Relaxed structures: Ba2CuO3

The outermost plane of Ba on both faces of a (001) film of Ba2CuO3 was replaced by Ca, Sr or Pb. The film has 12 atoms in its cell. They relaxed, at the in-plane lattice that an earlier step gave it.

A (001) film of Ba2CuO3, about 13 Å thick (on the ordered crystal's own axes), relaxed in PBEsol (Quantum ESPRESSO):
12
Lattice="4.0968 0 0 0 3.784 0 0 0 23.2944" pbc="T T F"
Ba 2.048 0 6.501
O 0 1.892 6.518
Cu 0 1.892 8.408
O 2.048 1.892 8.377
Ba 2.048 0 10.291
O 0 1.892 10.325
O 2.048 0 12.969
Ba 0 1.892 13.003
O 0 0 14.917
Cu 2.048 0 14.887
O 2.048 0 16.776
Ba 0 1.892 16.793

A (001) film of Ba2CuO3, about 13 Å thick (on the ordered crystal's own axes), with Ca for the outermost Ba, relaxed in PBEsol (Quantum ESPRESSO):
12
Lattice="4.0968 0 0 0 3.784 0 0 0 23.2914" pbc="T T F"
O 0 1.892 6.562
Ca 2.048 0 6.792
O 2.048 1.892 8.308
Cu 0 1.892 8.409
Ba 2.048 0 10.294
O 0 1.892 10.341
O 2.048 0 12.951
Ba 0 1.892 12.998
Cu 2.048 0 14.882
O 0 0 14.983
Ca 0 1.892 16.5
O 2.048 0 16.73

A (001) film of Ba2CuO3, about 13 Å thick (on the ordered crystal's own axes), with Sr for the outermost Ba, spin-polarized, relaxed in PBEsol (Quantum ESPRESSO):
12
Lattice="4.0968 0 0 0 3.784 0 0 0 23.2914" pbc="T T F"
O 0 1.892 6.53
Sr 2.048 0 6.663
O 2.048 1.892 8.348
Cu 0 1.892 8.405
Ba 2.048 0 10.293
O 0 1.892 10.329
O 2.048 0 12.962
Ba 0 1.892 12.998
O 0 0 14.943
Cu 2.048 0 14.886
Sr 0 1.892 16.629
O 2.048 0 16.761

A (001) film of Ba2CuO3, about 13 Å thick (on the ordered crystal's own axes), with Pb for the outermost Ba, relaxed in PBEsol (Quantum ESPRESSO):
12
Lattice="4.0968 0 0 0 3.784 0 0 0 23.2914" pbc="T T F"
Pb 2.048 0 6.597
O 0 1.892 6.6
O 2.048 1.892 8.332
Cu 0 1.892 8.435
Ba 2.048 0 10.279
O 0 1.892 10.353
O 2.048 0 12.939
Ba 0 1.892 13.012
Cu 2.048 0 14.856
O 0 0 14.959
O 2.048 0 16.691
Pb 0 1.892 16.695
